Relaxed structures: K3TaO8

In K3TaO8, one K atom in 6 (4-fold site) was replaced by Rb, Sr or Cs. All runs used one cell of 24 atoms, in which the atoms and the lattice relaxed.

K3TaO8 (I-42m), relaxed in r2SCAN+rVV10:
{"group": "I-42m", "cell": {"a": 6.768, "c": 7.644}, "sites": [["K", "2b", 0, 0, 0.5], ["K", "4d", 0, 0.5, 0.25], ["O", "8i", 0.1407, 0.1407, 0.8068], ["O", "8i", 0.2139, 0.2139, 0.9795], ["Ta", "2a", 0, 0, 0]]}

Rb substituting for K (4-fold site) in K3TaO8 (I-42m), 1 in 6, relaxed in r2SCAN:
{"group": "P-4", "cell": {"a": 6.866, "c": 7.781}, "sites": [["K", "1a", 0, 0, 0], ["K", "1b", 0, 0, 0.5], ["K", "1c", 0.5, 0.5, 0], ["K", "2g", 0, 0.5, 0.7488], ["O", "4h", 0.1304, 0.3555, 0.4372], ["O", "4h", 0.1418, 0.6367, 0.0567], ["O", "4h", 0.2049, 0.2827, 0.2685], ["O", "4h", 0.2165, 0.7059, 0.2265], ["Rb", "1d", 0.5, 0.5, 0.5], ["Ta", "2g", 0, 0.5, 0.2465]]}

Rb substituting for K (4-fold site) in K3TaO8 (I-42m), 1 in 6, relaxed in PBEsol:
{"group": "P-4", "cell": {"a": 6.839, "c": 7.807}, "sites": [["K", "1a", 0, 0, 0], ["K", "1b", 0, 0, 0.5], ["K", "1c", 0.5, 0.5, 0], ["K", "2g", 0, 0.5, 0.7494], ["O", "4h", 0.1315, 0.3549, 0.4368], ["O", "4h", 0.1426, 0.6376, 0.0574], ["O", "4h", 0.206, 0.2826, 0.2692], ["O", "4h", 0.2167, 0.7068, 0.2261], ["Rb", "1d", 0.5, 0.5, 0.5], ["Ta", "2g", 0, 0.5, 0.2468]]}

Rb substituting for K (4-fold site) in K3TaO8 (I-42m), 1 in 6, relaxed in r2SCAN+rVV10:
{"group": "P-4", "cell": {"a": 6.823, "c": 7.656}, "sites": [["K", "1a", 0, 0, 0], ["K", "1b", 0, 0, 0.5], ["K", "1c", 0.5, 0.5, 0], ["K", "2g", 0, 0.5, 0.749], ["O", "4h", 0.1311, 0.3548, 0.4399], ["O", "4h", 0.1424, 0.6376, 0.0537], ["O", "4h", 0.2064, 0.2818, 0.2685], ["O", "4h", 0.2172, 0.7076, 0.2263], ["Rb", "1d", 0.5, 0.5, 0.5], ["Ta", "2g", 0, 0.5, 0.2464]]}

Sr substituting for K (4-fold site) in K3TaO8 (I-42m), 1 in 6, spin-polarized, relaxed in r2SCAN:
{"group": "P-4", "cell": {"a": 6.7, "c": 7.954}, "sites": [["K", "1a", 0, 0, 0], ["K", "1b", 0, 0, 0.5], ["K", "1c", 0.5, 0.5, 0], ["K", "2g", 0, 0.5, 0.7723], ["O", "4h", 0.1335, 0.6492, 0.0767], ["O", "4h", 0.1469, 0.3788, 0.4568], ["O", "4h", 0.1916, 0.7389, 0.2416], ["O", "4h", 0.2491, 0.3187, 0.2722], ["Sr", "1d", 0.5, 0.5, 0.5], ["Ta", "2g", 0, 0.5, 0.264]]}

Sr substituting for K (4-fold site) in K3TaO8 (I-42m), 1 in 6, spin-polarized, relaxed in PBEsol:
{"group": "P-4", "cell": {"a": 6.67, "c": 7.969}, "sites": [["K", "1a", 0, 0, 0], ["K", "1b", 0, 0, 0.5], ["K", "1c", 0.5, 0.5, 0], ["K", "2g", 0, 0.5, 0.7714], ["O", "4h", 0.1337, 0.6502, 0.0776], ["O", "4h", 0.148, 0.3781, 0.4571], ["O", "4h", 0.1895, 0.742, 0.2413], ["O", "4h", 0.2523, 0.3212, 0.2747], ["Sr", "1d", 0.5, 0.5, 0.5], ["Ta", "2g", 0, 0.5, 0.2647]]}

Sr substituting for K (4-fold site) in K3TaO8 (I-42m), 1 in 6, spin-polarized, relaxed in r2SCAN+rVV10:
{"group": "P-4", "cell": {"a": 6.662, "c": 7.828}, "sites": [["K", "1a", 0, 0, 0], ["K", "1b", 0, 0, 0.5], ["K", "1c", 0.5, 0.5, 0], ["K", "2g", 0, 0.5, 0.7733], ["O", "4h", 0.1357, 0.6487, 0.0734], ["O", "4h", 0.1465, 0.3769, 0.459], ["O", "4h", 0.1974, 0.7362, 0.2412], ["O", "4h", 0.2465, 0.313, 0.2712], ["Sr", "1d", 0.5, 0.5, 0.5], ["Ta", "2g", 0, 0.5, 0.2634]]}

Cs substituting for K (4-fold site) in K3TaO8 (I-42m), 1 in 6, relaxed in r2SCAN:
{"group": "P-4", "cell": {"a": 6.941, "c": 7.83}, "sites": [["Cs", "1d", 0.5, 0.5, 0.5], ["K", "1a", 0, 0, 0], ["K", "1b", 0, 0, 0.5], ["K", "1c", 0.5, 0.5, 0], ["K", "2g", 0, 0.5, 0.747], ["O", "4h", 0.1189, 0.3507, 0.4311], ["O", "4h", 0.1433, 0.6324, 0.052], ["O", "4h", 0.1955, 0.278, 0.2647], ["O", "4h", 0.2197, 0.6981, 0.2206], ["Ta", "2g", 0, 0.5, 0.2408]]}

Cs substituting for K (4-fold site) in K3TaO8 (I-42m), 1 in 6, relaxed in PBEsol:
{"group": "P-4", "cell": {"a": 6.908, "c": 7.845}, "sites": [["Cs", "1d", 0.5, 0.5, 0.5], ["K", "1a", 0, 0, 0], ["K", "1b", 0, 0, 0.5], ["K", "1c", 0.5, 0.5, 0], ["K", "2g", 0, 0.5, 0.7489], ["O", "4h", 0.1206, 0.3503, 0.4315], ["O", "4h", 0.1441, 0.6335, 0.0532], ["O", "4h", 0.1974, 0.2784, 0.266], ["O", "4h", 0.2198, 0.6994, 0.2209], ["Ta", "2g", 0, 0.5, 0.2417]]}

Cs substituting for K (4-fold site) in K3TaO8 (I-42m), 1 in 6, relaxed in r2SCAN+rVV10:
{"group": "P-4", "cell": {"a": 6.895, "c": 7.698}, "sites": [["Cs", "1d", 0.5, 0.5, 0.5], ["K", "1a", 0, 0, 0], ["K", "1b", 0, 0, 0.5], ["K", "1c", 0.5, 0.5, 0], ["K", "2g", 0, 0.5, 0.7458], ["O", "4h", 0.1195, 0.3501, 0.4341], ["O", "4h", 0.1438, 0.6336, 0.0489], ["O", "4h", 0.197, 0.2771, 0.2649], ["O", "4h", 0.2201, 0.7003, 0.2204], ["Ta", "2g", 0, 0.5, 0.2406]]}
